Relaxed structures: MoSSe

In MoSSe, every Mo atom was replaced by V, W or Re. Each began in the structure of MoSSe, and the atoms and the lattice relaxed within its symmetry.

VSSe (P-6m2), spin-polarized, relaxed in PBE+D3(BJ) (VASP):
{"group": "P-6m2", "cell": {"a": 3.21, "c": 11.896}, "sites": [["S", "2i", "2/3", "1/3", 0.3775], ["Se", "2h", "1/3", "2/3", 0.1359], ["V", "1d", "1/3", "2/3", 0.5], ["V", "1e", "2/3", "1/3", 0]]}

VSSe (P-6m2), held on the lattice of MoSSe, spin-polarized, relaxed in PBE+D3(BJ) (VASP):
{"group": "P-6m2", "cell": {"a": 3.211, "c": 12.411}, "sites": [["S", "2i", "2/3", "1/3", 0.3817], ["Se", "2h", "1/3", "2/3", 0.1311], ["V", "1d", "1/3", "2/3", 0.5], ["V", "1e", "2/3", "1/3", 0]]}
